Relaxed structures: Al4P3Sb

A uniaxial stress strained Al4P3Sb along [100]. Positive strain is tensile. Indices refer to the conventional cell of the ordered crystal (Amm2). The atoms and the rest of the lattice relaxed, so that the only stress is the imposed one.

Al4P3Sb (Amm2), relaxed in r2SCAN (VASP):
{"group": "Amm2", "cell": {"a": 3.991, "b": 7.997, "c": 11.3}, "sites": [["Al", "2a", 0, 0, 0.0161], ["Al", "2a", 0, 0, 0.4983], ["Al", "4e", 0.5, 0.235, 0.2431], ["P", "2b", 0.5, 0, 0.3746], ["P", "4d", 0, 0.2486, 0.6253], ["Sb", "2b", 0.5, 0, 0.8741]]}

Al4P3Sb (Amm2), -1.2% uniaxial strain along [100], relaxed in r2SCAN (VASP):
{"group": "Amm2", "cell": {"a": 3.943, "b": 7.999, "c": 11.362}, "sites": [["Al", "2a", 0, 0, 0.0167], ["Al", "2a", 0, 0, 0.4985], ["Al", "4e", 0.5, 0.2351, 0.2436], ["P", "2b", 0.5, 0, 0.3742], ["P", "4d", 0, 0.2485, 0.6249], ["Sb", "2b", 0.5, 0, 0.8737]]}

Al4P3Sb (Amm2), -1.2% uniaxial strain along [100], relaxed in PBEsol (VASP):
{"group": "Amm2", "cell": {"a": 3.94, "b": 7.992, "c": 11.348}, "sites": [["Al", "2a", 0, 0, 0.0172], ["Al", "2a", 0, 0, 0.4983], ["Al", "4e", 0.5, 0.2351, 0.2434], ["P", "2b", 0.5, 0, 0.3742], ["P", "4d", 0, 0.2476, 0.6248], ["Sb", "2b", 0.5, 0, 0.8737]]}

Al4P3Sb (Amm2), -2.4% uniaxial strain along [100], relaxed in r2SCAN (VASP):
{"group": "Amm2", "cell": {"a": 3.895, "b": 8.001, "c": 11.422}, "sites": [["Al", "2a", 0, 0, 0.0173], ["Al", "2a", 0, 0, 0.4987], ["Al", "4e", 0.5, 0.2352, 0.244], ["P", "2b", 0.5, 0, 0.3738], ["P", "4d", 0, 0.2484, 0.6245], ["Sb", "2b", 0.5, 0, 0.8732]]}

Al4P3Sb (Amm2), -2.4% uniaxial strain along [100], relaxed in PBEsol (VASP):
{"group": "Amm2", "cell": {"a": 3.893, "b": 7.994, "c": 11.414}, "sites": [["Al", "2a", 0, 0, 0.0182], ["Al", "2a", 0, 0, 0.4986], ["Al", "4e", 0.5, 0.2348, 0.2438], ["P", "2b", 0.5, 0, 0.3739], ["P", "4d", 0, 0.2474, 0.6244], ["Sb", "2b", 0.5, 0, 0.873]]}

Al4P3Sb (Amm2), -3.6% uniaxial strain along [100], relaxed in r2SCAN (VASP):
{"group": "Amm2", "cell": {"a": 3.847, "b": 8.004, "c": 11.481}, "sites": [["Al", "2a", 0, 0, 0.0179], ["Al", "2a", 0, 0, 0.499], ["Al", "4e", 0.5, 0.2353, 0.2445], ["P", "2b", 0.5, 0, 0.3734], ["P", "4d", 0, 0.2483, 0.624], ["Sb", "2b", 0.5, 0, 0.8728]]}

Al4P3Sb (Amm2), -3.6% uniaxial strain along [100], relaxed in PBEsol (VASP):
{"group": "Amm2", "cell": {"a": 3.845, "b": 7.998, "c": 11.476}, "sites": [["Al", "2a", 0, 0, 0.0188], ["Al", "2a", 0, 0, 0.4989], ["Al", "4e", 0.5, 0.235, 0.2443], ["P", "2b", 0.5, 0, 0.3734], ["P", "4d", 0, 0.2472, 0.6239], ["Sb", "2b", 0.5, 0, 0.8726]]}

Al4P3Sb (Amm2), -3.6% uniaxial strain along [100], other dimensions held, relaxed in r2SCAN (VASP):
{"group": "Amm2", "cell": {"a": 3.847, "b": 7.997, "c": 11.3}, "sites": [["Al", "2a", 0, 0, 0.018], ["Al", "2a", 0, 0, 0.4993], ["Al", "4e", 0.5, 0.2349, 0.2444], ["P", "2b", 0.5, 0, 0.3737], ["P", "4d", 0, 0.2481, 0.6239], ["Sb", "2b", 0.5, 0, 0.8723]]}

Al4P3Sb (Amm2), -3.6% uniaxial strain along [100], other dimensions held, relaxed in PBEsol (VASP):
{"group": "Amm2", "cell": {"a": 3.845, "b": 7.989, "c": 11.282}, "sites": [["Al", "2a", 0, 0, 0.019], ["Al", "2a", 0, 0, 0.4993], ["Al", "4e", 0.5, 0.2345, 0.2442], ["P", "2b", 0.5, 0, 0.3737], ["P", "4d", 0, 0.2471, 0.6238], ["Sb", "2b", 0.5, 0, 0.8721]]}
